Relaxed structures: SnGe4Si

In SnGe4Si, one Ge atom in 16 (next to 1 Si and 3 Sn) was replaced by As or Bi. All runs used one cell of 24 atoms, in which the atoms and the lattice relaxed.

SnGe4Si (P3m1), relaxed in PBEsol (GPAW):
{"group": "P3m1", "cell": {"a": 4.1, "c": 9.997}, "sites": [["Ge", "1a", 0, 0, 0.6799], ["Ge", "1b", "1/3", "2/3", 0.0044], ["Ge", "1b", "1/3", "2/3", 0.7572], ["Ge", "1c", "2/3", "1/3", 0.3157], ["Si", "1c", "2/3", "1/3", 0.0765], ["Sn", "1a", 0, 0, 0.4164]]}

SnGe4Si (P3m1), relaxed in optB88-vdW (VASP):
{"group": "P3m1", "cell": {"a": 4.173, "c": 10.17}, "sites": [["Ge", "1a", 0, 0, 0.6798], ["Ge", "1b", "1/3", "2/3", 0.3152], ["Ge", "1c", "2/3", "1/3", 0.0053], ["Ge", "1c", "2/3", "1/3", 0.7576], ["Si", "1b", "1/3", "2/3", 0.0764], ["Sn", "1a", 0, 0, 0.4157]]}

As substituting for Ge (next to 1 Si and 3 Sn) in SnGe4Si (P3m1), 1 in 16, relaxed in r2SCAN (VASP):
{"group": "P3m1", "cell": {"a": 8.225, "c": 10.022}, "sites": [["As", "1a", 0, 0, 0.3157], ["Ge", "1b", "1/3", "2/3", 0.6835], ["Ge", "1c", "2/3", "1/3", 0.0025], ["Ge", "1c", "2/3", "1/3", 0.7549], ["Ge", "3d", 0.0044, 0.5022, 0.3123], ["Ge", "3d", 0.1665, 0.333, 0.7587], ["Ge", "3d", 0.167, 0.334, 0.0056], ["Ge", "3d", 0.3318, 0.1659, 0.6819], ["Si", "1a", 0, 0, 0.0743], ["Si", "3d", 0.5003, 0.0006, 0.0741], ["Sn", "1b", "1/3", "2/3", 0.4191], ["Sn", "3d", 0.3423, 0.1711, 0.4173]]}

As substituting for Ge (next to 1 Si and 3 Sn) in SnGe4Si (P3m1), 1 in 16, relaxed in PBEsol (GPAW):
{"group": "P3m1", "cell": {"a": 8.225, "c": 10.008}, "sites": [["As", "1a", 0, 0, 0.3166], ["Ge", "1b", "1/3", "2/3", 0.6836], ["Ge", "1c", "2/3", "1/3", 0.0019], ["Ge", "1c", "2/3", "1/3", 0.7537], ["Ge", "3d", 0.0046, 0.5023, 0.3127], ["Ge", "3d", 0.1664, 0.3328, 0.7586], ["Ge", "3d", 0.167, 0.3339, 0.0061], ["Ge", "3d", 0.3316, 0.1658, 0.6816], ["Si", "1a", 0, 0, 0.0745], ["Si", "3d", 0.5003, 0.0007, 0.0736], ["Sn", "1b", "1/3", "2/3", 0.4195], ["Sn", "3d", 0.3424, 0.1712, 0.4174]]}

As substituting for Ge (next to 1 Si and 3 Sn) in SnGe4Si (P3m1), 1 in 16, relaxed in optB88-vdW (VASP):
{"group": "P3m1", "cell": {"a": 8.365, "c": 10.205}, "sites": [["As", "1a", 0, 0, 0.3159], ["Ge", "1b", "1/3", "2/3", 0.6834], ["Ge", "1c", "2/3", "1/3", 0.0028], ["Ge", "1c", "2/3", "1/3", 0.7543], ["Ge", "3d", 0.0049, 0.5025, 0.3124], ["Ge", "3d", 0.1663, 0.3326, 0.7587], ["Ge", "3d", 0.167, 0.334, 0.0061], ["Ge", "3d", 0.3317, 0.1658, 0.6809], ["Si", "1a", 0, 0, 0.0757], ["Si", "3d", 0.5002, 0.0005, 0.0747], ["Sn", "1b", "1/3", "2/3", 0.4195], ["Sn", "3d", 0.3424, 0.1712, 0.4167]]}

Bi substituting for Ge (next to 1 Si and 3 Sn) in SnGe4Si (P3m1), 1 in 16, relaxed in r2SCAN (VASP):
{"group": "P3m1", "cell": {"a": 8.291, "c": 10.139}, "sites": [["Bi", "1a", 0, 0, 0.3139], ["Ge", "1b", "1/3", "2/3", 0.6772], ["Ge", "1c", "2/3", "1/3", 0.0076], ["Ge", "1c", "2/3", "1/3", 0.764], ["Ge", "3d", 0.0039, 0.502, 0.3129], ["Ge", "3d", 0.1683, 0.3365, 0.7559], ["Ge", "3d", 0.1694, 0.3388, 0.0006], ["Ge", "3d", 0.3356, 0.1678, 0.6864], ["Si", "1a", 0, 0, 0.0512], ["Si", "3d", 0.5002, 0.0003, 0.0758], ["Sn", "1b", "1/3", "2/3", 0.4161], ["Sn", "3d", 0.3599, 0.1799, 0.425]]}

Bi substituting for Ge (next to 1 Si and 3 Sn) in SnGe4Si (P3m1), 1 in 16, relaxed in PBEsol (GPAW):
{"group": "P3m1", "cell": {"a": 8.288, "c": 10.122}, "sites": [["Bi", "1a", 0, 0, 0.3141], ["Ge", "1b", "1/3", "2/3", 0.6772], ["Ge", "1c", "2/3", "1/3", 0.0075], ["Ge", "1c", "2/3", "1/3", 0.7631], ["Ge", "3d", 0.0043, 0.5021, 0.3134], ["Ge", "3d", 0.1682, 0.3363, 0.7557], ["Ge", "3d", 0.1694, 0.3389, 0.0009], ["Ge", "3d", 0.3353, 0.1676, 0.6863], ["Si", "1a", 0, 0, 0.051], ["Si", "3d", 0.5002, 0.0004, 0.0754], ["Sn", "1b", "1/3", "2/3", 0.4166], ["Sn", "3d", 0.3601, 0.18, 0.4252]]}

Bi substituting for Ge (next to 1 Si and 3 Sn) in SnGe4Si (P3m1), 1 in 16, relaxed in optB88-vdW (VASP):
{"group": "P3m1", "cell": {"a": 8.429, "c": 10.322}, "sites": [["Bi", "1a", 0, 0, 0.3153], ["Ge", "1b", "1/3", "2/3", 0.6766], ["Ge", "1c", "2/3", "1/3", 0.007], ["Ge", "1c", "2/3", "1/3", 0.7629], ["Ge", "3d", 0.0041, 0.5021, 0.3128], ["Ge", "3d", 0.1682, 0.3364, 0.756], ["Ge", "3d", 0.1691, 0.3382, 0.0013], ["Ge", "3d", 0.3352, 0.1676, 0.6855], ["Si", "1a", 0, 0, 0.0531], ["Si", "3d", 0.5006, 0.0011, 0.0761], ["Sn", "1b", "1/3", "2/3", 0.4161], ["Sn", "3d", 0.3599, 0.18, 0.4246]]}
